Relaxed structures from a DFT study of interstitial C in TiO2 (I41/amd)

They can include metastable forms and reference structures, such as a clean host or a free molecule. Learned potentials proposed many of the starting structures, and made any amorphous part.

A periodic cell (CO96Ti48, charge +4), relaxed in r2SCAN:
145
Lattice="0 -7.5551 9.58 0 7.5551 9.58 -11.3326 -7.5551 0" pbc="T T T"
O -3.812 -2.834 0.806
Ti -7.47 -4.736 1.178
O -5.648 -4.79 1.603
O -1.893 -1.009 1.618
O -7.575 -4.706 3.184
O -3.78 -4.724 3.192
O -0.009 -0.959 3.19
O -3.781 -0.941 3.191
Ti -9.461 -8.497 3.609
Ti -9.432 -4.723 3.618
Ti -5.66 -4.728 3.605
Ti -1.903 -0.967 3.601
Ti -5.662 -0.941 3.605
O -9.463 -6.607 3.992
O -5.65 -6.617 4.001
O -5.674 -2.834 3.978
O -1.906 -2.836 4.025
O -1.897 0.925 4.018
O -9.438 -8.497 5.582
O -9.46 -4.719 5.556
O -5.686 -4.725 5.573
O -1.895 -4.707 5.603
O -1.895 -0.962 5.602
O -5.684 -0.943 5.573
O -1.913 2.817 5.623
Ti -9.37 -10.389 5.965
Ti -9.429 -6.62 5.989
Ti -5.669 -6.602 5.996
Ti -9.46 -2.831 5.978
Ti -5.721 -2.833 5.958
Ti -1.955 -2.835 6.005
Ti -5.671 0.933 5.996
Ti -1.91 0.873 6.017
O -11.329 -10.389 6.368
O -7.557 -6.609 6.393
O -3.784 -6.603 6.401
O -7.59 -2.83 6.366
O -3.81 -2.833 6.373
O -3.784 0.936 6.401
O -0.004 0.941 6.393
O -0.017 4.72 6.399
O -5.711 -2.839 7.933
O -9.419 -10.39 7.962
O -9.45 -6.636 7.975
O -5.667 -6.601 7.986
O -1.888 -6.579 7.976
O -9.454 -2.837 7.955
O -1.902 -2.834 7.997
O -5.669 0.933 7.984
O -1.887 0.91 7.976
O -1.895 4.719 8.006
Ti -11.305 -10.39 8.204
Ti -3.845 -2.829 8.342
Ti -0.002 0.96 8.33
Ti -7.529 -10.392 8.386
Ti -7.553 -6.616 8.383
Ti -3.782 -6.606 8.389
Ti -11.324 -2.835 8.361
Ti -7.573 -2.835 8.381
Ti -7.555 0.94 8.386
Ti -3.783 0.943 8.387
O -11.292 -12.229 8.845
O -11.29 -8.551 8.844
O -7.531 -8.505 8.788
O -3.784 -8.488 8.805
O -11.317 -4.733 8.784
O -7.585 -4.724 8.792
O -3.787 -4.713 8.77
O -7.585 -0.952 8.79
O -3.793 -0.952 8.768
O -11.318 -0.937 8.785
O -3.786 2.822 8.806
O -4.12 -2.833 10.308
O -7.529 -10.392 10.376
O -0.138 -6.653 10.38
O -7.588 -6.616 10.365
O -3.647 -6.572 10.385
O -11.316 -2.835 10.36
O -7.555 -2.836 10.374
O -7.586 0.942 10.363
O -3.644 0.904 10.384
O -0.133 0.983 10.38
O -0.094 -2.838 10.599
Ti -3.972 -4.699 10.732
Ti -3.974 -0.962 10.735
Ti -11.144 -12.478 10.77
Ti -7.473 -8.502 10.759
Ti -3.757 -8.485 10.777
Ti -11.146 -8.302 10.766
Ti -7.626 -4.736 10.76
C -1.381 -2.834 10.833
Ti -7.632 -0.953 10.763
Ti -3.755 2.823 10.778
Ti -0.023 2.883 10.791
Ti -0.027 6.558 10.791
O -1.898 -1.672 10.933
O -1.901 -3.997 10.956
O -9.41 -12.304 11.152
O -9.413 -8.482 11.152
O -5.65 -8.44 11.182
O -9.469 -4.754 11.189
O -5.719 -4.824 11.177
O -9.471 -0.915 11.189
O -5.72 -0.844 11.178
O -1.891 2.891 11.197
O -0.095 -4.797 12.667
O -3.695 -4.744 12.663
O -3.69 -0.927 12.66
O -0.1 -0.872 12.664
O -7.578 -8.516 12.763
O -7.552 -4.7 12.774
O -7.555 -0.97 12.775
O -0.007 2.845 12.769
Ti -9.436 -8.493 13.197
Ti -9.453 -4.721 13.185
Ti -5.687 -4.733 13.195
Ti -5.694 -0.934 13.194
Ti -1.898 2.847 13.179
Ti -1.909 -4.742 13.343
Ti -1.91 -0.932 13.348
O -9.553 -10.387 13.543
O -9.465 -6.613 13.572
O -5.652 -6.607 13.58
O -9.446 -2.833 13.579
O -5.583 -2.833 13.552
O -1.856 -2.835 13.632
O -1.898 0.96 13.6
O -9.466 -8.5 15.136
O -5.657 -4.722 15.144
O -5.657 -0.946 15.146
O -9.438 -4.724 15.162
O -1.913 -0.932 15.207
Ti -9.43 -6.599 15.57
Ti -5.636 -2.835 15.557
Ti -1.905 -2.835 15.634
Ti -1.91 1.015 15.596
O -7.558 -6.617 15.972
O -7.529 -2.835 15.957
O -3.773 -2.835 15.99
O -0.005 0.947 15.974
O -5.659 -2.834 17.547
O -9.451 -6.59 17.556
Ti -0.004 0.926 17.912
Ti -3.796 -2.833 17.999
O -7.531 -4.722 18.368

A periodic cell (CO96Ti48), relaxed in r2SCAN:
145
Lattice="0 -7.5551 9.58 0 7.5551 9.58 -11.3326 -7.5551 0" pbc="T T T"
O -3.773 -2.831 0.802
Ti -7.541 -4.715 1.211
Ti -0.002 -0.945 1.208
O -5.652 -4.751 1.619
O -1.897 -0.907 1.619
O -11.33 -8.501 3.192
O -7.548 -4.758 3.192
O -3.766 -4.723 3.2
O -3.784 -0.956 3.195
Ti -9.442 -8.507 3.607
Ti -9.435 -4.791 3.609
Ti -5.654 -4.737 3.599
Ti -5.666 -0.956 3.589
Ti -1.888 -0.952 3.599
O -9.438 -6.637 4.018
O -5.65 -6.621 4.016
O -5.677 -2.844 3.999
O -1.879 -2.84 4.001
O -1.893 0.934 4.01
O -9.456 -8.495 5.614
O -9.455 -4.766 5.614
O -5.672 -4.729 5.591
O -1.89 -4.731 5.588
O -5.667 -0.951 5.579
O -1.898 -0.951 5.587
O -1.906 2.824 5.585
Ti -9.452 -10.386 6.039
Ti -9.449 -6.622 6.033
Ti -5.678 -6.619 5.999
Ti -5.666 -2.841 5.988
Ti -1.897 -2.841 5.989
Ti -5.652 0.936 5.986
Ti -1.886 0.936 5.994
Ti -9.453 -2.846 6.053
O -7.553 -6.625 6.418
O -3.785 -6.62 6.405
O -7.553 -2.844 6.414
O -3.781 -2.84 6.396
O -0.015 -2.822 6.415
O -3.78 0.937 6.403
O -0.013 0.937 6.417
O -0.021 4.677 6.418
O -9.449 -10.379 8.017
O -9.45 -6.611 8.005
O -5.673 -6.606 7.994
O -1.902 -6.612 7.986
O -9.45 -2.842 8.021
O -5.662 -2.82 7.975
O -1.905 -2.844 7.979
O -5.662 0.945 7.982
O -1.895 0.948 7.991
O -1.908 4.739 7.977
Ti -7.548 -10.406 8.392
Ti -7.558 -6.61 8.409
Ti -3.795 -6.606 8.397
Ti -0.04 -6.603 8.401
Ti -7.541 -2.831 8.389
Ti -3.783 -2.829 8.393
Ti -0.023 -2.839 8.389
Ti -7.528 0.936 8.396
Ti -3.773 0.949 8.398
Ti -0.014 0.956 8.405
Ti -0.028 4.735 8.39
O -11.331 -12.281 8.793
O -7.544 -8.502 8.788
O -3.792 -8.498 8.798
O -7.551 -4.713 8.792
O -3.79 -4.718 8.797
O -11.326 -0.934 8.789
O -7.57 -0.937 8.79
O -3.773 -0.942 8.8
O -0.018 -0.945 8.793
O -3.775 2.836 8.8
O -0.016 2.841 8.797
O -11.328 -14.166 10.378
O -7.447 -10.412 10.364
O -11.266 -6.606 10.384
O -7.628 -6.609 10.386
O -3.784 -6.609 10.374
O -0.106 -2.853 10.368
O -7.421 -2.808 10.364
O -3.78 -2.832 10.382
O -7.556 0.944 10.378
O -3.762 0.945 10.378
O -0.133 4.748 10.364
Ti -11.317 -8.513 10.756
Ti -7.557 -8.508 10.753
Ti -3.78 -8.497 10.783
Ti -11.291 -4.685 10.772
Ti -7.596 -4.667 10.772
Ti -3.791 -4.721 10.786
Ti -0.003 -4.719 10.795
Ti -7.545 -0.93 10.791
Ti -3.766 -0.943 10.788
Ti -3.756 2.834 10.79
O -9.442 -8.789 11.086
O -9.446 -4.391 11.069
O -9.44 -12.24 11.193
O -5.668 -8.479 11.185
O -1.897 -4.751 11.199
O -5.671 -4.746 11.19
O -9.443 -1 11.189
O -5.652 -0.91 11.2
O -1.88 -0.934 11.193
O -1.878 2.816 11.198
O -9.443 -6.518 12.323
O -11.328 -12.304 12.775
O -11.31 -8.488 12.763
O -7.563 -8.52 12.751
O -11.316 -4.735 12.775
O -7.565 -4.703 12.761
O -3.783 -4.722 12.777
O -3.764 -0.959 12.779
O -7.55 -0.936 12.771
Ti -9.439 -8.724 13.098
Ti -5.672 -4.728 13.162
Ti -1.891 -4.735 13.175
Ti -9.44 -4.642 13.204
Ti -5.656 -0.952 13.179
Ti -1.876 -0.953 13.174
Ti -1.873 2.825 13.171
C -9.267 -6.714 13.517
O -5.692 -6.619 13.578
O -9.424 -2.797 13.638
O -5.67 -2.84 13.581
O -1.866 -2.842 13.578
O -1.88 0.935 13.586
O -9.415 -10.487 13.652
O -9.514 -8.55 15.227
O -9.503 -4.717 15.216
O -5.673 -4.733 15.162
O -5.674 -0.953 15.17
O -1.887 -0.954 15.166
Ti -5.669 -2.844 15.569
Ti -1.901 -2.845 15.569
Ti -1.908 0.935 15.57
Ti -9.447 -6.633 15.699
O -7.556 -6.628 15.979
O -7.557 -2.848 15.99
O -3.786 -2.841 15.975
O -0.01 0.934 15.977
O -9.449 -6.608 17.596
O -5.665 -2.843 17.556
Ti -3.787 -2.831 17.972
O -7.564 -4.733 18.372

A periodic cell (CO96Ti48, charge +1, atomic moments summing to 0.8 μB), relaxed in r2SCAN:
145
Lattice="0 -7.5551 9.58 0 7.5551 9.58 -11.3326 -7.5551 0" pbc="T T T"
O -3.851 -2.754 0.76
Ti -7.586 -4.721 1.181
Ti -0.111 -0.929 1.202
O -5.648 -4.703 1.569
O -1.981 -0.686 1.667
O -3.646 -4.701 3.063
O -7.52 -4.715 3.174
O -3.816 -0.959 3.207
O -0.045 -0.959 3.178
Ti -9.479 -8.49 3.559
Ti -9.431 -4.718 3.595
Ti -5.64 -4.707 3.581
Ti -1.937 -0.879 3.61
O -9.451 -6.612 3.991
O -5.63 -6.583 3.967
O -5.641 -2.836 3.989
O -1.866 -2.791 4.013
O -1.897 0.978 4.017
O -9.467 -8.498 5.57
O -9.457 -4.73 5.572
O -5.647 -4.711 5.552
O -1.885 -4.699 5.582
O -5.694 -0.939 5.587
O -1.92 -0.903 5.608
O -1.908 2.857 5.564
Ti -9.464 -10.368 5.978
Ti -9.44 -6.616 5.982
Ti -5.674 -6.599 5.97
Ti -9.476 -2.852 6.01
Ti -5.693 -2.824 5.993
Ti -1.916 -2.755 6.007
Ti -1.914 0.996 5.997
O -7.562 -6.586 6.379
O -3.78 -6.59 6.373
O -7.57 -2.851 6.391
O -3.792 -2.814 6.389
O -0.018 -2.829 6.386
O -3.792 0.974 6.401
O -0.012 0.956 6.399
O -0.03 4.701 6.409
O -5.671 -6.6 7.947
O -1.97 4.685 7.872
O -9.459 -10.399 7.961
O -9.444 -6.627 7.973
O -1.893 -6.618 7.965
O -9.458 -2.864 7.975
O -5.682 -2.821 7.97
O -1.904 -2.799 7.975
O -5.672 0.96 7.988
O -1.896 0.989 7.975
Ti -0.013 0.918 8.344
Ti -7.577 -10.385 8.373
Ti -7.556 -6.614 8.375
Ti -3.79 -6.57 8.363
Ti -0.013 -2.851 8.356
Ti -7.603 -2.832 8.378
Ti -3.81 -2.796 8.381
Ti -7.556 0.938 8.391
Ti -3.783 0.985 8.392
Ti -0.083 4.691 8.371
O -11.323 -8.521 8.785
O -7.577 -8.501 8.78
O -3.772 -8.455 8.772
O -7.539 -4.723 8.794
O -3.762 -4.684 8.77
O -0.004 -4.746 8.77
O -11.326 -1.001 8.818
O -7.571 -0.949 8.793
O -3.801 -0.899 8.794
O -3.817 2.884 8.766
O -11.257 -4.767 8.872
O -3.868 -6.558 10.34
O -11.324 -10.432 10.356
O -7.56 -10.387 10.362
O -7.492 -6.619 10.352
O -0.02 -6.618 10.356
O -7.607 -2.842 10.383
O -3.799 -2.8 10.363
O -0.141 0.843 10.393
O -7.55 0.953 10.37
O -3.632 1.018 10.383
C -1.059 4.569 10.378
O -11.048 -2.968 10.652
Ti -3.861 2.928 10.721
Ti -7.57 -8.496 10.771
Ti -3.829 -8.428 10.779
Ti -11.095 -5.006 10.835
Ti 0.001 -4.763 10.768
Ti -7.459 -4.724 10.76
Ti -3.753 -4.682 10.759
Ti -0.009 -1.053 10.791
Ti -7.607 -0.946 10.781
Ti -3.79 -0.9 10.774
O -1.671 3.498 10.924
O -9.437 -12.292 11.182
O -9.456 -8.477 11.18
O -5.694 -8.468 11.2
O -9.342 -4.939 11.218
O -5.645 -4.687 11.195
O -1.886 -4.726 11.165
O -1.899 -1.008 11.185
O -9.469 -0.89 11.185
O -5.675 -0.897 11.166
O -0.008 2.713 12.743
O -11.325 -12.284 12.75
O -7.574 -8.525 12.767
O -7.53 -4.69 12.791
O -3.765 -4.712 12.756
O -7.573 -0.955 12.763
O -0.004 -0.95 12.766
O -3.788 -0.913 12.757
Ti -5.681 -0.926 13.144
Ti -1.903 -0.925 13.149
Ti -9.45 -8.512 13.183
Ti -5.693 -8.492 13.185
Ti -9.371 -4.731 13.243
Ti -5.632 -4.711 13.198
Ti -1.878 -4.692 13.161
Ti -1.84 2.887 13.298
O -1.898 -2.818 13.54
O -9.458 -10.399 13.578
O -9.416 -6.63 13.604
O -5.669 -6.601 13.587
O -9.491 -2.846 13.56
O -5.653 -2.813 13.562
O -1.899 0.958 13.573
O -5.711 -0.914 15.135
O -1.89 -0.935 15.149
O -9.459 -8.52 15.172
O -9.443 -4.728 15.173
O -5.68 -4.707 15.161
Ti -5.706 -2.803 15.537
Ti -1.939 -2.815 15.537
Ti -9.446 -6.643 15.58
Ti -5.68 -6.6 15.573
Ti -1.896 0.917 15.565
O -3.827 -2.775 15.921
O -7.56 -6.611 15.982
O -7.584 -2.82 15.953
O -0.005 0.934 15.97
O -5.699 -2.804 17.528
O -9.452 -6.634 17.563
Ti -3.822 -2.766 17.921
Ti -0.003 0.922 17.954
O -7.57 -4.719 18.363

A periodic cell (CO96Ti48, charge +3, atomic moments summing to 0.8 μB), relaxed in r2SCAN:
145
Lattice="0 -7.5551 9.58 0 7.5551 9.58 -11.3326 -7.5551 0" pbc="T T T"
O -3.773 -2.825 0.793
Ti -7.57 -4.714 1.215
O -5.705 -4.709 1.587
O -1.87 -0.91 1.592
O -7.554 -4.787 3.191
O -3.794 -4.742 3.173
O -3.77 -0.958 3.177
O -0.01 -1.026 3.174
Ti -9.444 -8.543 3.594
Ti -5.651 -4.744 3.603
Ti -5.659 -0.97 3.591
Ti -1.906 -0.98 3.594
Ti -9.345 -4.8 3.758
O -9.488 -6.653 4.02
O -5.667 -6.633 3.999
O -5.666 -2.856 3.996
O -1.914 -2.859 3.994
O -1.864 0.901 4.024
O -9.45 -8.536 5.589
O -5.69 -4.742 5.576
O -1.864 -4.749 5.564
O -5.662 -0.968 5.575
O -1.896 -0.981 5.589
O -9.332 -4.75 5.659
O -2.02 2.801 5.662
Ti -9.436 -10.437 5.986
Ti -9.429 -6.682 6.025
Ti -5.696 -6.638 5.974
Ti -5.66 -2.853 5.985
Ti -1.911 -2.873 5.982
Ti -9.401 -2.826 5.992
Ti -5.65 0.916 5.971
Ti -1.918 0.878 6.027
O -7.551 -6.672 6.404
O -3.803 -6.617 6.381
O -3.773 -2.867 6.405
O -7.534 -2.823 6.406
O -0.009 -2.813 6.38
O -3.797 0.878 6.404
O -0.007 0.977 6.377
O -0.009 4.684 6.354
O -1.868 -6.62 7.907
O -9.477 -10.423 7.982
O -9.441 -6.599 7.978
O -5.656 -6.598 7.986
O -1.872 -2.874 7.982
O -9.443 -2.828 7.962
O -5.656 -2.841 7.989
O -5.692 0.956 7.987
O -1.907 0.962 7.98
O -1.907 4.72 7.961
Ti -0.009 -2.613 8.306
Ti -0.007 1.028 8.303
Ti -0.009 4.646 8.271
Ti -7.57 -10.393 8.395
Ti -7.538 -6.611 8.398
Ti -3.784 -6.601 8.388
Ti -7.541 -2.827 8.387
Ti -3.779 -2.832 8.395
Ti -3.808 0.946 8.398
Ti -7.562 0.951 8.386
O -11.325 -12.438 8.747
O -0.011 -0.851 8.705
O -7.57 -8.506 8.79
O -3.778 -8.486 8.788
O -7.557 -4.717 8.785
O -3.746 -4.722 8.809
O -7.566 -0.932 8.788
O -3.776 -0.949 8.791
O -3.795 2.839 8.786
O -0.005 2.85 8.781
O -0.015 6.517 8.772
C -11.321 -12.951 9.883
O -11.319 -14.14 10.205
O -0.01 -2.646 10.286
O -0.006 0.988 10.338
O -7.606 -10.392 10.387
O -7.538 -6.605 10.367
O -3.708 -6.592 10.375
O -7.574 -2.827 10.373
O -3.739 -2.835 10.388
O -7.643 0.962 10.376
O -3.812 0.951 10.368
O -0.011 4.685 10.384
Ti -7.546 -8.494 10.77
Ti -3.778 -8.491 10.767
Ti -7.551 -4.716 10.758
Ti -3.782 -4.711 10.793
Ti -7.569 -0.939 10.768
Ti -3.798 -0.936 10.772
Ti -0.007 -0.802 10.821
Ti -3.802 2.841 10.759
Ti -0.01 2.813 10.818
Ti -0.008 6.428 10.814
O -5.657 -8.487 11.172
O -9.445 -8.444 11.184
O -9.446 -4.722 11.175
O -5.645 -4.706 11.166
O -9.479 -0.921 11.172
O -5.69 -0.933 11.171
O -1.901 -0.884 11.185
O -1.906 2.831 11.175
O -9.575 -12.184 11.317
O -1.779 -4.636 11.32
Ti -0.015 -4.01 11.497
O -0.006 -1.064 12.746
O -7.542 -8.529 12.755
O -3.799 -4.787 12.772
O -7.557 -4.743 12.753
O -7.579 -0.955 12.757
O -3.804 -0.975 12.755
O -0.009 2.807 12.759
Ti -9.441 -4.739 13.144
Ti -1.913 2.82 13.144
Ti -9.405 -8.545 13.16
Ti -5.703 -4.739 13.184
O -0.009 -4.579 13.233
Ti -5.689 -0.969 13.169
Ti -1.939 -0.987 13.164
Ti -2.013 -4.799 13.34
O -9.428 -6.634 13.537
O -1.921 0.921 13.537
O -9.382 -10.408 13.584
O -5.682 -6.633 13.58
O -9.436 -2.86 13.573
O -5.684 -2.854 13.575
O -1.966 -2.856 13.584
O -9.391 -8.519 15.149
O -9.488 -4.748 15.143
O -1.952 -0.968 15.149
O -5.654 -4.74 15.155
O -5.689 -0.968 15.153
Ti -9.353 -6.624 15.483
Ti -1.994 0.937 15.486
Ti -5.687 -2.852 15.568
Ti -1.946 -2.825 15.572
O -0.007 0.752 15.771
O -7.544 -6.609 15.96
O -7.576 -2.871 15.985
O -3.814 -2.819 15.986
O -9.478 -6.633 17.485
O -5.692 -2.843 17.57
Ti -0.006 0.607 17.575
Ti -3.805 -2.826 17.967
O -7.61 -4.727 18.388

A periodic cell (CO48Ti24, charge +2), relaxed in r2SCAN:
73
Lattice="0 0 9.58 -7.5551 7.5551 0 -9.4438 -1.8888 4.79" pbc="T T T"
Ti -3.911 2.838 1.165
Ti -7.572 6.444 1.252
O -5.721 2.813 1.609
O -9.414 6.666 1.591
O -11.302 6.647 3.142
O -7.598 2.788 3.172
O -3.826 2.774 3.208
O -7.548 6.491 3.206
Ti -5.599 -0.965 3.565
Ti -5.726 2.799 3.613
Ti -9.461 2.875 3.576
Ti -9.432 6.644 3.583
O -5.696 0.914 3.978
O -1.782 0.976 3.988
O -13.186 4.713 3.976
O -9.493 4.744 4
O -5.659 4.683 3.995
O -9.538 0.948 4.115
O -5.504 -0.977 5.542
C -8.249 -0.533 5.496
O -13.295 2.83 5.564
O -5.796 2.788 5.593
O -9.319 2.932 5.603
O -9.447 6.666 5.576
O -9.424 -0.85 6.005
Ti -5.501 0.902 5.952
Ti -1.776 0.986 6.024
Ti -13.199 4.704 5.97
Ti -5.677 4.685 5.972
Ti -9.445 4.836 6.005
O -7.64 0.411 6.143
Ti -9.722 1.238 6.068
O -3.729 0.995 6.367
O -11.455 1.075 6.405
O -11.311 4.661 6.397
O -15.1 4.782 6.375
O -7.551 4.808 6.409
O -5.77 0.952 7.841
O -9.442 1.118 7.938
O -1.864 0.95 7.987
O -13.217 4.713 7.957
O -9.436 4.796 7.987
O -5.677 4.759 7.965
Ti -11.434 0.95 8.446
Ti -7.585 0.917 8.436
Ti -3.706 0.962 8.368
Ti -15.089 4.685 8.357
Ti -11.332 4.723 8.376
Ti -7.544 4.736 8.362
O -7.615 -0.965 8.715
O -3.854 2.834 8.772
O -11.373 2.852 8.803
O -7.55 2.861 8.767
O -11.368 6.633 8.753
O -7.518 6.689 8.902
O -7.552 0.925 10.308
O -3.738 0.968 10.336
O -15.076 4.698 10.334
O -11.341 0.959 10.375
O -11.296 4.74 10.371
O -7.567 4.682 10.393
Ti -7.464 -1.022 10.714
Ti -11.303 6.636 10.729
Ti -7.604 2.791 10.757
Ti -11.362 2.877 10.778
O -5.609 -0.909 11.099
O -9.384 -0.887 11.219
O -13.239 2.807 11.167
O -9.458 2.819 11.184
O -7.448 -1.039 12.608
O -11.346 2.818 12.764
Ti -9.275 -0.918 13.178
Ti -13.236 2.842 13.159

A periodic cell (CO48Ti24, charge +4), relaxed in r2SCAN:
73
Lattice="0 0 9.58 -7.5551 7.5551 0 -9.4438 -1.8888 4.79" pbc="T T T"
Ti -3.793 2.807 1.163
Ti -7.524 6.456 1.157
O -5.667 2.827 1.602
O -9.421 6.512 1.613
O -7.57 2.735 3.155
O -3.767 2.676 3.172
O -11.331 6.751 3.185
O -7.542 6.722 3.265
Ti -9.442 2.722 3.548
Ti -5.654 -0.982 3.564
Ti -5.651 2.74 3.574
Ti -9.569 6.431 3.551
O -1.21 0.964 3.771
O -9.436 4.657 3.91
O -5.645 4.681 3.94
O -5.719 0.908 3.985
O -13.127 4.712 3.964
O -9.436 0.774 4.131
O -5.727 -0.979 5.535
O -13.208 2.808 5.549
O -9.418 2.861 5.525
O -9.528 6.636 5.469
O -5.692 2.835 5.567
Ti -5.707 0.891 5.948
Ti -13.194 4.694 5.928
Ti -1.955 0.945 5.99
Ti -9.446 4.738 5.98
Ti -5.648 4.687 5.971
Ti -9.476 1.071 6.068
O -3.82 0.933 6.339
O -11.349 0.97 6.356
O -7.566 0.973 6.366
O -15.098 4.588 6.39
O -11.316 4.697 6.383
O -7.547 4.816 6.373
O -9.439 -0.986 6.606
O -1.915 0.949 7.878
O -9.414 4.727 7.945
O -5.666 4.83 7.946
C -9.435 -1.301 7.951
O -5.708 0.774 7.964
O -9.457 1.336 7.962
O -13.192 4.884 7.965
Ti -3.853 0.944 8.342
Ti -11.359 1.071 8.332
Ti -7.577 1.072 8.309
Ti -14.945 4.563 8.348
Ti -7.519 4.726 8.338
Ti -11.287 4.755 8.377
O -8.23 -0.912 8.561
O -3.866 2.81 8.74
O -7.43 2.884 8.743
O -11.462 2.866 8.761
O -11.245 6.61 8.778
O -7.553 6.768 8.92
O -7.47 0.874 10.249
O -11.422 0.869 10.253
O -3.756 0.933 10.322
O -15.02 4.765 10.258
O -11.288 4.692 10.367
O -7.587 4.665 10.367
Ti -11.283 6.624 10.725
Ti -7.486 -0.975 10.79
Ti -7.537 2.748 10.779
Ti -11.348 2.831 10.756
O -5.626 -0.981 11.134
O -9.446 -0.935 11.128
O -9.44 2.683 11.147
O -13.22 2.816 11.169
O -7.543 -0.989 12.677
O -11.319 2.725 12.739
Ti -9.467 -0.926 12.957
Ti -13.203 2.803 13.156

A periodic cell (CO48Ti24, charge +4), relaxed in r2SCAN:
73
Lattice="0 0 9.58 -7.5551 7.5551 0 -9.4438 -1.8888 4.79" pbc="T T T"
Ti -3.834 2.787 1.141
Ti -7.562 6.657 1.199
O -9.441 6.69 1.585
O -5.814 2.838 1.771
O -3.699 2.882 3.226
O -11.32 6.575 3.187
O -7.56 6.572 3.177
Ti -5.649 -0.972 3.571
Ti -5.433 2.851 3.563
Ti -9.436 6.616 3.59
Ti -9.67 2.877 3.661
O -9.574 0.964 3.975
O -1.843 0.954 4.008
O -13.244 4.705 4
O -9.437 4.728 4.001
O -5.508 0.949 4.057
O -5.657 4.689 4.072
O -7.562 2.751 4.188
C -7.143 2.344 5.309
O -5.76 -1.008 5.6
O -9.329 -0.911 5.58
O -13.282 2.786 5.573
O -9.754 2.855 5.619
O -9.446 6.622 5.575
O -5.923 2.747 5.694
Ti -9.684 0.942 5.899
Ti -5.411 0.71 6.003
Ti -1.778 0.92 5.982
O -7.619 1.391 6.03
Ti -13.239 4.634 6.002
Ti -9.52 4.75 5.986
Ti -5.705 4.885 6.004
O -11.434 0.832 6.375
O -3.696 0.964 6.387
O -15.121 4.695 6.412
O -7.601 4.685 6.365
O -11.386 4.808 6.41
O -9.373 0.908 7.837
O -5.729 0.873 7.876
O -1.89 0.932 8
O -13.24 4.635 7.995
O -9.478 4.767 7.968
O -5.707 4.767 7.959
Ti -15.125 4.701 8.343
Ti -7.63 4.818 8.329
Ti -11.211 0.933 8.428
Ti -7.537 0.883 8.447
Ti -3.728 0.905 8.423
Ti -11.369 4.719 8.39
O -7.609 2.857 8.737
O -7.561 -0.967 8.764
O -11.261 2.822 8.797
O -3.862 2.809 8.798
O -11.371 6.599 8.802
O -7.557 6.652 8.771
O -7.512 0.952 10.306
O -7.564 4.762 10.34
O -11.211 0.948 10.371
O -3.888 0.929 10.373
O -11.307 4.694 10.395
O -15.128 4.755 10.403
Ti -7.608 2.924 10.577
Ti -7.509 -0.914 10.8
Ti -11.389 2.822 10.76
Ti -11.305 6.567 10.797
O -13.254 2.72 11.134
O -5.661 -0.984 11.194
O -9.402 -0.945 11.199
O -9.293 2.838 11.353
O -11.421 2.861 12.74
O -7.532 -0.832 12.766
Ti -9.412 -0.917 13.178
Ti -13.324 2.834 13.164

A periodic cell (CO48Ti24), relaxed in r2SCAN:
73
Lattice="0 0 9.58 -7.5551 7.5551 0 -9.4438 -1.8888 4.79" pbc="T T T"
Ti -3.805 2.856 1.223
Ti -7.58 6.562 1.197
O -9.452 6.661 1.603
O -5.719 2.88 1.653
C -7.883 1.844 3.13
O -3.786 2.81 3.198
O -7.585 6.549 3.178
O -11.338 6.661 3.16
Ti -9.63 2.999 3.535
Ti -5.646 -0.985 3.606
Ti -5.704 2.721 3.594
Ti -9.464 6.667 3.607
O -7.613 3.162 3.66
O -8.761 1.111 3.886
O -1.868 0.979 4.016
O -13.134 4.705 4.004
O -5.6 4.71 4.003
O -9.652 4.814 4.032
O -5.567 0.887 4.062
O -9.462 -0.824 5.484
O -9.616 2.839 5.548
O -5.702 -0.96 5.593
O -13.263 2.844 5.599
O -5.604 2.797 5.622
O -9.382 6.643 5.611
Ti -5.617 0.938 6.031
Ti -1.837 0.991 6.007
Ti -13.228 4.731 6.009
Ti -9.452 4.749 6.01
Ti -5.689 4.685 5.954
Ti -9.409 1.022 6.064
O -3.723 0.921 6.433
O -11.354 0.958 6.385
O -7.52 0.998 6.405
O -7.587 4.624 6.39
O -15.141 4.759 6.383
O -11.351 4.791 6.416
O -9.442 0.963 7.942
O -5.639 0.909 8.008
O -1.829 1.134 8.014
O -13.239 4.738 7.975
O -9.462 4.702 7.989
O -5.712 4.746 7.981
Ti -7.509 0.892 8.379
Ti -11.374 0.97 8.363
Ti -3.717 0.986 8.397
Ti -7.586 4.614 8.416
Ti -15.134 4.658 8.37
Ti -11.359 4.769 8.381
O -7.557 -0.977 8.757
O -7.577 2.801 8.836
O -11.358 2.86 8.769
O -3.869 2.85 8.814
O -7.604 6.608 8.767
O -11.246 6.654 8.777
O -7.628 0.879 10.299
O -11.312 0.978 10.355
O -3.801 0.971 10.381
O -15.182 4.697 10.357
O -7.562 4.738 10.384
O -11.47 4.775 10.351
Ti -11.381 2.87 10.729
Ti -7.537 -0.996 10.752
Ti -11.342 6.645 10.767
Ti -7.626 2.715 10.882
O -9.554 3.137 11.143
O -9.42 -0.913 11.198
O -5.675 -0.893 11.173
O -13.272 2.876 11.192
O -7.514 -1.082 12.749
O -11.412 2.658 12.746
Ti -9.378 -1.051 13.183
Ti -13.304 2.83 13.175
